Relaxed structures: GaCl

A uniaxial stress strained GaCl along [001]. Positive strain is tensile. The atoms and the rest of the lattice relaxed, so that the only stress is the imposed one.

GaCl (Cmcm), relaxed in rVV10 (our DFT code) (doubtful):
{"group": "Cmcm", "cell": {"a": 3.786, "b": 11.393, "c": 4.784}, "sites": [["Cl", "4c", 0, 0.3274, 0.25], ["Ga", "4c", 0, 0.0344, 0.75]]}

GaCl (Cmcm), relaxed in LDA (VASP) (doubtful: it relaxed to a cell whose proportions differ from the given one's by over 8%):
{"group": "Cmcm", "cell": {"a": 3.511, "b": 11.823, "c": 4.572}, "sites": [["Cl", "4c", 0, 0.3302, 0.25], ["Ga", "4c", 0, 0.0357, 0.75]]}

GaCl (Cmcm), relaxed in r2SCAN+D3(BJ) (GPAW) (doubtful: it relaxed to a cell whose proportions differ from the given one's by over 8%):
{"group": "Cmcm", "cell": {"a": 3.582, "b": 12.263, "c": 4.604}, "sites": [["Cl", "4c", 0, 0.3353, 0.25], ["Ga", "4c", 0, 0.035, 0.75]]}

GaCl (Cmcm), relaxed in HSE06+D3(BJ) (our DFT code) (doubtful: it relaxed to a cell whose proportions differ from the given one's by over 8%):
{"group": "Cmcm", "cell": {"a": 3.587, "b": 12.175, "c": 4.618}, "sites": [["Cl", "4c", 0, 0.3347, 0.25], ["Ga", "4c", 0, 0.0357, 0.75]]}

GaCl (Cmcm), relaxed in optB88-vdW (SIESTA):
{"group": "Cmcm", "cell": {"a": 3.859, "b": 11.088, "c": 4.802}, "sites": [["Cl", "4c", 0, 0.3252, 0.25], ["Ga", "4c", 0, 0.0333, 0.75]]}

GaCl (Cmcm), -0.8% uniaxial strain along [001], relaxed in rVV10 (our DFT code) (doubtful):
{"group": "Cmcm", "cell": {"a": 3.771, "b": 11.541, "c": 4.746}, "sites": [["Cl", "4c", 0, 0.3284, 0.25], ["Ga", "4c", 0, 0.0348, 0.75]]}

GaCl (Cmcm), -0.8% uniaxial strain along [001], relaxed in r2SCAN+D3(BJ) (GPAW) (doubtful: it relaxed to a cell whose proportions differ from the given one's by over 8%):
{"group": "Cmcm", "cell": {"a": 3.574, "b": 12.374, "c": 4.565}, "sites": [["Cl", "4c", 0, 0.336, 0.25], ["Ga", "4c", 0, 0.0354, 0.75]]}

GaCl (Cmcm), -0.8% uniaxial strain along [001], relaxed in HSE06+D3(BJ) (our DFT code) (doubtful: it relaxed to a cell whose proportions differ from the given one's by over 8%):
{"group": "Cmcm", "cell": {"a": 3.577, "b": 12.288, "c": 4.58}, "sites": [["Cl", "4c", 0, 0.3354, 0.25], ["Ga", "4c", 0, 0.0361, 0.75]]}

GaCl (Cmcm), -0.8% uniaxial strain along [001], relaxed in optB88-vdW (SIESTA):
{"group": "Cmcm", "cell": {"a": 3.834, "b": 11.275, "c": 4.762}, "sites": [["Cl", "4c", 0, 0.3264, 0.25], ["Ga", "4c", 0, 0.0338, 0.75]]}

GaCl (Cmcm), +0.8% uniaxial strain along [001], relaxed in rVV10 (our DFT code) (doubtful):
{"group": "Cmcm", "cell": {"a": 3.803, "b": 11.236, "c": 4.822}, "sites": [["Cl", "4c", 0, 0.3263, 0.25], ["Ga", "4c", 0, 0.0339, 0.75]]}

GaCl (Cmcm), +0.8% uniaxial strain along [001], relaxed in r2SCAN+D3(BJ) (GPAW) (doubtful: it relaxed to a cell whose proportions differ from the given one's by over 8%):
{"group": "Cmcm", "cell": {"a": 3.59, "b": 12.159, "c": 4.639}, "sites": [["Cl", "4c", 0, 0.3346, 0.25], ["Ga", "4c", 0, 0.0347, 0.75]]}

GaCl (Cmcm), +0.8% uniaxial strain along [001], relaxed in HSE06+D3(BJ) (our DFT code) (doubtful: it relaxed to a cell whose proportions differ from the given one's by over 8%):
{"group": "Cmcm", "cell": {"a": 3.594, "b": 12.068, "c": 4.653}, "sites": [["Cl", "4c", 0, 0.334, 0.25], ["Ga", "4c", 0, 0.0353, 0.75]]}

GaCl (Cmcm), +0.8% uniaxial strain along [001], relaxed in optB88-vdW (SIESTA):
{"group": "Cmcm", "cell": {"a": 3.87, "b": 10.98, "c": 4.839}, "sites": [["Cl", "4c", 0, 0.3244, 0.25], ["Ga", "4c", 0, 0.0329, 0.75]]}

GaCl (Cmcm), +1.6% uniaxial strain along [001], relaxed in rVV10 (our DFT code) (doubtful):
{"group": "Cmcm", "cell": {"a": 3.819, "b": 11.078, "c": 4.86}, "sites": [["Cl", "4c", 0, 0.3251, 0.25], ["Ga", "4c", 0, 0.0335, 0.75]]}

GaCl (Cmcm), +1.6% uniaxial strain along [001], relaxed in LDA (VASP) (doubtful: it relaxed to a cell whose proportions differ from the given one's by over 8%):
{"group": "Cmcm", "cell": {"a": 3.531, "b": 11.55, "c": 4.645}, "sites": [["Cl", "4c", 0, 0.3281, 0.25], ["Ga", "4c", 0, 0.035, 0.75]]}

GaCl (Cmcm), +1.6% uniaxial strain along [001], relaxed in r2SCAN+D3(BJ) (GPAW) (doubtful: it relaxed to a cell whose proportions differ from the given one's by over 8%):
{"group": "Cmcm", "cell": {"a": 3.595, "b": 12.056, "c": 4.676}, "sites": [["Cl", "4c", 0, 0.334, 0.25], ["Ga", "4c", 0, 0.0343, 0.75]]}

GaCl (Cmcm), +1.6% uniaxial strain along [001], relaxed in HSE06+D3(BJ) (our DFT code) (doubtful: it relaxed to a cell whose proportions differ from the given one's by over 8%):
{"group": "Cmcm", "cell": {"a": 3.603, "b": 11.949, "c": 4.69}, "sites": [["Cl", "4c", 0, 0.3332, 0.25], ["Ga", "4c", 0, 0.035, 0.75]]}

GaCl (Cmcm), +1.6% uniaxial strain along [001], relaxed in optB88-vdW (SIESTA):
{"group": "Cmcm", "cell": {"a": 3.879, "b": 10.873, "c": 4.877}, "sites": [["Cl", "4c", 0, 0.3236, 0.25], ["Ga", "4c", 0, 0.0323, 0.75]]}

GaCl (Cmcm), +1.6% uniaxial strain along [001], other dimensions held, relaxed in rVV10 (our DFT code) (doubtful):
{"group": "Cmcm", "cell": {"a": 3.787, "b": 11.39, "c": 4.86}, "sites": [["Cl", "4c", 0, 0.3276, 0.25], ["Ga", "4c", 0, 0.0335, 0.75]]}

GaCl (Cmcm), +1.6% uniaxial strain along [001], other dimensions held, relaxed in r2SCAN+D3(BJ) (GPAW) (doubtful: it relaxed to a cell whose proportions differ from the given one's by over 8%):
{"group": "Cmcm", "cell": {"a": 3.582, "b": 12.29, "c": 4.676}, "sites": [["Cl", "4c", 0, 0.336, 0.25], ["Ga", "4c", 0, 0.0341, 0.75]]}

GaCl (Cmcm), +1.6% uniaxial strain along [001], other dimensions held, relaxed in HSE06+D3(BJ) (our DFT code) (doubtful: it relaxed to a cell whose proportions differ from the given one's by over 8%):
{"group": "Cmcm", "cell": {"a": 3.586, "b": 12.198, "c": 4.69}, "sites": [["Cl", "4c", 0, 0.3354, 0.25], ["Ga", "4c", 0, 0.0347, 0.75]]}

GaCl (Cmcm), +1.6% uniaxial strain along [001], other dimensions held, relaxed in optB88-vdW (SIESTA):
{"group": "Cmcm", "cell": {"a": 3.854, "b": 11.124, "c": 4.877}, "sites": [["Cl", "4c", 0, 0.3256, 0.25], ["Ga", "4c", 0, 0.0324, 0.75]]}
